Relaxed structures: TiSn4S9Se

Sheets with different numbers of layers were taken from layered TiSn4S9Se, stacked as in the bulk. Each sheet stands free in vacuum, and its atoms and in-plane lattice relaxed.

TiSn4S9Se (Cm), relaxed in rVV10:
{"group": "Cm", "cell": {"a": 13.336, "b": 3.704, "c": 14.211, "beta": 94.08}, "sites": [["S", "2a", 0.0655, 0.5, 0.6156], ["S", "2a", 0.1385, 0.5, 0.9839], ["S", "2a", 0.1679, 0, 0.416], ["S", "2a", 0.2355, 0, 0.7843], ["S", "2a", 0.2682, 0.5, 0.2105], ["S", "2a", 0.3386, 0.5, 0.5851], ["S", "2a", 0.3647, 0, 0.0208], ["S", "2a", 0.4329, 0, 0.3702], ["S", "2a", 0.4642, 0.5, 0.8206], ["Se", "2a", 0.0302, 0, 0.1941], ["Sn", "2a", 0.0049, 0, 0.0063], ["Sn", "2a", 0.099, 0.5, 0.8004], ["Sn", "2a", 0.202, 0, 0.6009], ["Sn", "2a", 0.3053, 0.5, 0.4014], ["Ti", "2a", 0.3825, 0, 0.1899]]}

TiSn4S9Se (Cm), relaxed in r2SCAN+rVV10:
{"group": "Cm", "cell": {"a": 13.447, "b": 3.629, "c": 14.025, "beta": 92.34}, "sites": [["S", "2a", 0.0681, 0.5, 0.6173], ["S", "2a", 0.133, 0.5, 0.982], ["S", "2a", 0.1696, 0, 0.417], ["S", "2a", 0.2317, 0, 0.782], ["S", "2a", 0.2733, 0.5, 0.2136], ["S", "2a", 0.3334, 0.5, 0.582], ["S", "2a", 0.3681, 0, 0.0227], ["S", "2a", 0.4299, 0, 0.3729], ["S", "2a", 0.4672, 0.5, 0.8205], ["Se", "2a", 0.0311, 0, 0.1912], ["Sn", "2a", 0.0016, 0, 0.0037], ["Sn", "2a", 0.0989, 0.5, 0.8], ["Sn", "2a", 0.201, 0, 0.6002], ["Sn", "2a", 0.3026, 0.5, 0.3996], ["Ti", "2a", 0.3905, 0, 0.1952]]}

A sheet of TiSn4S9Se (Cm), 1 layer, relaxed in r2SCAN+D3(BJ):
15
Lattice="15.8822 -0.0014 0 -0.4144 3.6056 0 0 0 16.0232" pbc="T T F"
S 2.052 0.236 6.54
S 8.394 0.965 6.52
S 5.022 2.404 6.513
S 11.381 3.134 6.544
S 14.586 1.676 6.558
Ti 12.543 1.441 7.826
Sn 6.277 0.721 7.986
Sn 2.919 2.162 7.985
Sn 9.22 2.886 8.006
Sn 15.428 3.6 8.051
S 10.548 1.212 9.362
S 4.184 0.481 9.453
S 0.84 1.923 9.483
S 7.115 2.644 9.457
Se 13.235 3.348 9.497

A sheet of TiSn4S9Se (Cm), 1 layer, relaxed in rVV10:
15
Lattice="16.1569 -0.0038 0 -0.4221 3.6726 0 0 0 16.0232" pbc="T T F"
S 11.575 3.191 6.42
S 8.517 0.979 6.495
S 14.87 1.709 6.522
S 5.089 2.445 6.533
S 2.072 0.238 6.588
Ti 12.78 1.469 7.625
Sn 6.383 0.734 8.022
Sn 9.376 2.938 8.006
Sn 2.963 2.201 8.059
Sn 15.683 3.663 8.133
S 10.803 1.241 9.304
Se 13.393 3.4 9.432
S 4.269 0.491 9.543
S 7.257 2.695 9.512
S 0.85 1.958 9.587

A sheet of TiSn4S9Se (Cm), 1 layer, relaxed in r2SCAN+rVV10:
15
Lattice="15.8763 -0.0015 0 -0.4142 3.6043 0 0 0 16.0232" pbc="T T F"
S 2.052 0.236 6.54
S 8.39 0.964 6.519
S 5.02 2.403 6.512
S 11.375 3.133 6.543
S 14.581 1.676 6.557
Ti 12.538 1.441 7.825
Sn 6.274 0.721 7.986
Sn 2.918 2.161 7.986
Sn 9.216 2.885 8.006
Sn 15.423 3.598 8.051
S 10.545 1.212 9.363
S 4.183 0.481 9.455
S 0.84 1.923 9.485
S 7.112 2.643 9.459
Se 13.229 3.346 9.496

A sheet of TiSn4S9Se (Cm), 2 layers, relaxed in r2SCAN+D3(BJ):
30
Lattice="15.8847 -0.001 0 -0.4143 3.6054 0 0 0 21.8847" pbc="T T F"
S 5.037 2.405 6.448
S 2.061 0.237 6.461
S 8.411 0.967 6.481
S 14.571 1.674 6.51
S 11.392 3.136 6.534
Ti 12.541 1.441 7.838
Sn 6.283 0.722 7.928
Sn 2.926 2.163 7.909
Sn 9.229 2.887 7.97
Sn 15.439 3.601 7.968
S 10.543 1.212 9.345
S 4.182 0.481 9.38
S 0.847 1.924 9.404
S 7.111 2.644 9.405
Se 13.266 3.351 9.467
S 8.319 0.956 12.439
S 14.67 1.686 12.446
S 11.26 3.121 12.443
S 1.998 0.23 12.455
S 4.932 2.393 12.452
Ti 15.428 3.6 13.712
Sn 6.21 0.714 13.898
Sn 12.509 1.438 13.923
Sn 9.152 2.878 13.916
Sn 2.836 2.152 13.956
S 13.435 3.37 15.263
S 4.129 0.475 15.389
S 10.409 1.196 15.384
Se 0.642 1.9 15.391
S 7.054 2.637 15.372

A sheet of TiSn4S9Se (Cm), 2 layers, relaxed in rVV10:
30
Lattice="16.1889 -0.0023 0 -0.4226 3.677 0 0 0 21.8847" pbc="T T F"
S 2.087 0.24 6.516
S 8.556 0.983 6.526
S 14.877 1.71 6.49
S 5.126 2.452 6.498
S 11.594 3.195 6.464
Ti 12.809 1.472 7.659
Sn 6.396 0.735 8.008
Sn 2.976 2.205 7.988
Sn 9.394 2.942 8.054
Sn 15.724 3.67 8.066
S 10.823 1.244 9.35
Se 13.46 3.41 9.433
S 4.261 0.49 9.49
S 0.865 1.962 9.513
S 7.247 2.696 9.52
S 14.962 1.719 12.333
S 2.047 0.235 12.404
S 8.473 0.974 12.39
S 5.004 2.438 12.43
S 11.47 3.181 12.379
Ti 15.735 3.671 13.55
Sn 6.325 0.727 13.891
Sn 12.746 1.465 13.896
Sn 9.328 2.935 13.893
Sn 2.878 2.194 13.996
S 13.744 3.442 15.203
Se 0.603 1.932 15.338
S 4.218 0.485 15.434
S 10.617 1.22 15.39
S 7.197 2.69 15.386

A sheet of TiSn4S9Se (Cm), 2 layers, relaxed in r2SCAN+rVV10:
30
Lattice="15.8868 -0.001 0 -0.4144 3.6058 0 0 0 21.8847" pbc="T T F"
S 5.037 2.406 6.439
S 2.063 0.237 6.452
S 8.41 0.966 6.469
S 14.576 1.675 6.496
S 11.391 3.136 6.516
Ti 12.544 1.442 7.817
Sn 6.283 0.722 7.92
Sn 2.927 2.163 7.902
Sn 9.228 2.887 7.958
Sn 15.441 3.601 7.958
S 10.546 1.212 9.331
S 4.182 0.481 9.376
S 0.846 1.924 9.397
S 7.113 2.644 9.398
Se 13.264 3.351 9.452
S 8.319 0.956 12.449
S 2.001 0.23 12.465
S 14.672 1.686 12.452
S 4.934 2.394 12.463
S 11.26 3.121 12.45
Ti 15.43 3.6 13.722
Sn 6.211 0.714 13.912
Sn 12.511 1.438 13.932
Sn 9.153 2.879 13.928
Sn 2.837 2.153 13.969
S 13.437 3.371 15.274
S 4.129 0.475 15.403
S 10.412 1.197 15.396
Se 0.641 1.9 15.402
S 7.056 2.638 15.387
